Relaxed structures: NbAu4

Films of NbAu4 with (101) faces were cut to different thicknesses. Each has the bulk's composition, and bare surfaces. Indices refer to the conventional cell of the ordered crystal (I4/mmm). On the cubic axes of the simpler crystal in which Nb and Au aren't told apart, (101) is of the type {551}. The in-plane lattice was held at the bulk's, and all atoms relaxed.

The (101) surface of NbAu4 (I4/mmm), 5.7 Å film, relaxed in r2SCAN:
10
Lattice="2.9201 0 0 -1.4601 10.3763 0 0 0 18.1622" pbc="T T F"
Au 1.46 1.115 5.944
Au 0 2.978 7.528
Nb 1.46 10.044 7.787
Au 1.46 5.384 7.856
Au 0 7.767 8.484
Au 1.46 1.386 9.678
Au 0 3.769 10.306
Nb 1.46 9.485 10.375
Au 1.46 6.176 10.634
Au 0 8.039 12.218

The (101) surface of NbAu4 (I4/mmm), 5.7 Å film, relaxed in PBEsol:
10
Lattice="2.8876 0 0 -1.4438 10.3011 0 0 0 18.1622" pbc="T T F"
Au 1.444 1.085 5.892
Au 0 2.841 7.577
Nb 1.444 10.047 7.793
Au 1.444 5.28 7.94
Au 0 7.744 8.415
Au 1.444 1.343 9.747
Au 0 3.807 10.223
Nb 1.444 9.341 10.369
Au 1.444 6.246 10.586
Au 0 8.002 12.27

The (101) surface of NbAu4 (I4/mmm), 11.4 Å film, relaxed in r2SCAN:
20
Lattice="2.9201 0 0 -1.4601 10.3763 0 0 0 23.8805" pbc="T T F"
Au 1.46 1.648 6.351
Au 1.46 5.894 7.155
Nb 1.46 10.138 7.784
Au 0 3.623 7.979
Au 0 7.9 8.523
Au 1.46 1.497 9.421
Au 1.46 5.509 9.938
Nb 1.46 9.593 10.466
Au 0 3.276 11.074
Au 0 7.412 11.566
Au 1.46 0.925 12.314
Au 1.46 5.062 12.806
Nb 1.46 9.121 13.415
Au 0 2.829 13.943
Au 0 6.841 14.46
Au 1.46 0.438 15.357
Au 1.46 4.714 15.902
Nb 1.46 8.576 16.097
Au 0 2.443 16.726
Au 0 6.69 17.53

The (101) surface of NbAu4 (I4/mmm), 11.4 Å film, relaxed in PBEsol:
20
Lattice="2.8876 0 0 -1.4438 10.3011 0 0 0 23.8805" pbc="T T F"
Au 1.444 1.681 6.458
Au 1.444 5.868 7.19
Nb 1.444 10.048 7.809
Au 0 3.621 8.06
Au 0 7.833 8.599
Au 1.444 1.467 9.444
Au 1.444 5.455 9.946
Nb 1.444 9.514 10.509
Au 0 3.249 11.085
Au 0 7.332 11.574
Au 1.444 0.945 12.306
Au 1.444 5.029 12.796
Nb 1.444 9.065 13.371
Au 0 2.822 13.935
Au 0 6.81 14.436
Au 1.444 0.445 15.281
Au 1.444 4.657 15.82
Nb 1.444 8.53 16.071
Au 0 2.409 16.69
Au 0 6.596 17.423
